Relaxed structures: CsAgSnCl6

Shear strain was applied to CsAgSnCl6 between [11-20] and [1-100]. The strain is the decrease of the right angle between them, in hundredths of a radian. Only the atoms relaxed in the strained cells.

CsAgSnCl6 (P312), relaxed in r2SCAN (our DFT code):
{"group": "P312", "cell": {"a": 6.84, "c": 7.695}, "sites": [["Ag", "1d", "1/3", "2/3", 0.5], ["Cl", "6l", 0.3821, 0.0329, 0.6852], ["Cs", "1a", 0, 0, 0], ["Sn", "1f", "2/3", "1/3", 0.5]]}

CsAgSnCl6 (P312), relaxed in LDA (CP2K):
{"group": "P312", "cell": {"a": 6.68, "c": 7.365}, "sites": [["Ag", "1d", "1/3", "2/3", 0.5], ["Cl", "6l", 0.3796, 0.026, 0.6922], ["Cs", "1a", 0, 0, 0], ["Sn", "1f", "2/3", "1/3", 0.5]]}

CsAgSnCl6 (P312), +2.25% shear strain between [11-20] and [1-100], relaxed in r2SCAN (our DFT code):
9
Lattice="3.4865 5.9618 0 3.3532 -5.8849 0 0 0 -7.6952" pbc="T T T"
Cl 4.357 0.228 -5.265
Cl 1.446 2.096 -5.277
Cl 4.53 3.697 -5.277
Ag 3.365 -1.935 -3.847
Sn 3.445 2.013 -3.848
Cl 2.52 0.239 -2.414
Cl 5.448 2.118 -2.428
Cl 2.367 3.699 -2.425
Cs 0.014 0.001 0

CsAgSnCl6 (P312), +2.25% shear strain between [11-20] and [1-100], relaxed in PBEsol (our DFT code):
9
Lattice="3.4537 5.9058 0 3.3217 -5.8296 0 0 0 -7.5659" pbc="T T T"
Cl 4.302 0.199 -5.2
Cl 1.415 2.103 -5.21
Cl 4.518 3.668 -5.207
Ag 3.334 -1.917 -3.783
Sn 3.412 1.994 -3.783
Cl 2.509 0.206 -2.354
Cl 5.415 2.123 -2.365
Cl 2.313 3.664 -2.36
Cs 0.015 0 0

CsAgSnCl6 (P312), +2.25% shear strain between [11-20] and [1-100], relaxed in LDA (CP2K):
9
Lattice="3.4052 5.8229 0 3.2751 -5.7478 0 0 0 -7.3638" pbc="T T T"
Cl 4.251 0.175 -5.081
Cl 1.382 2.064 -5.101
Cl 4.465 3.614 -5.112
Ag 3.279 -1.89 -3.682
Sn 3.364 1.966 -3.682
Cl 5.353 2.103 -2.271
Cl 2.277 3.637 -2.279
Cl 2.472 0.2 -2.248
Cs 0.008 0.001 0

CsAgSnCl6 (P312), +4.5% shear strain between [11-20] and [1-100], relaxed in r2SCAN (our DFT code):
9
Lattice="3.5531 6.0003 0 3.2866 -5.8464 0 0 0 -7.6952" pbc="T T T"
Cs 0.029 0.002 -7.694
Cl 4.374 0.261 -5.259
Cl 1.472 2.125 -5.28
Cl 4.558 3.733 -5.282
Ag 3.309 -1.895 -3.845
Sn 3.47 2.051 -3.848
Cl 2.539 0.282 -2.406
Cl 5.477 2.166 -2.434
Cl 2.397 3.738 -2.428

CsAgSnCl6 (P312), +4.5% shear strain between [11-20] and [1-100], relaxed in PBEsol (our DFT code):
9
Lattice="3.5197 5.9439 0 3.2557 -5.7915 0 0 0 -7.5659" pbc="T T T"
Cl 4.319 0.233 -5.195
Cl 1.441 2.132 -5.214
Cl 4.546 3.706 -5.209
Ag 3.279 -1.879 -3.782
Sn 3.437 2.032 -3.783
Cl 5.444 2.171 -2.372
Cl 2.343 3.7 -2.36
Cl 2.526 0.248 -2.349
Cs 0.029 0.002 0.001

CsAgSnCl6 (P312), +4.5% shear strain between [11-20] and [1-100], relaxed in LDA (CP2K):
9
Lattice="3.4703 5.8605 0 3.21 -5.7102 0 0 0 -7.3638" pbc="T T T"
Cs 0.017 0.003 -7.361
Cl 4.267 0.199 -5.067
Cl 1.407 2.087 -5.103
Cl 4.497 3.638 -5.126
Ag 3.219 -1.849 -3.678
Sn 3.388 2.003 -3.683
Cl 5.383 2.157 -2.28
Cl 2.31 3.683 -2.289
Cl 2.492 0.25 -2.232

CsAgSnCl6 (P312), +6.75% shear strain between [11-20] and [1-100], relaxed in r2SCAN (our DFT code):
9
Lattice="3.6197 6.0388 0 3.2199 -5.8079 0 0 0 -7.6952" pbc="T T T"
Cs 0.044 0.005 -7.69
Cl 4.388 0.294 -5.254
Cl 1.497 2.156 -5.282
Cl 4.588 3.768 -5.287
Ag 3.254 -1.855 -3.84
Sn 3.495 2.089 -3.849
Cl 2.556 0.326 -2.4
Cl 5.507 2.211 -2.443
Cl 2.43 3.776 -2.429

CsAgSnCl6 (P312), +6.75% shear strain between [11-20] and [1-100], relaxed in PBEsol (our DFT code):
9
Lattice="3.5857 5.982 0 3.1897 -5.7534 0 0 0 -7.5659" pbc="T T T"
Cs 0.045 0.004 -7.562
Cl 4.334 0.268 -5.192
Cl 1.466 2.164 -5.217
Cl 4.575 3.743 -5.213
Ag 3.225 -1.84 -3.777
Sn 3.462 2.07 -3.784
Cl 5.474 2.215 -2.381
Cl 2.375 3.736 -2.359
Cl 2.542 0.29 -2.345

CsAgSnCl6 (P312), +6.75% shear strain between [11-20] and [1-100], relaxed in LDA (CP2K):
9
Lattice="3.5354 5.8981 0 3.1449 -5.6726 0 0 0 -7.3638" pbc="T T T"
Cs 0.025 0.009 -7.349
Cl 4.271 0.219 -5.057
Cl 1.43 2.117 -5.105
Cl 4.537 3.653 -5.147
Ag 3.159 -1.806 -3.659
Sn 3.412 2.04 -3.688
Cl 5.416 2.201 -2.295
Cl 2.354 3.735 -2.302
Cl 2.508 0.304 -2.216
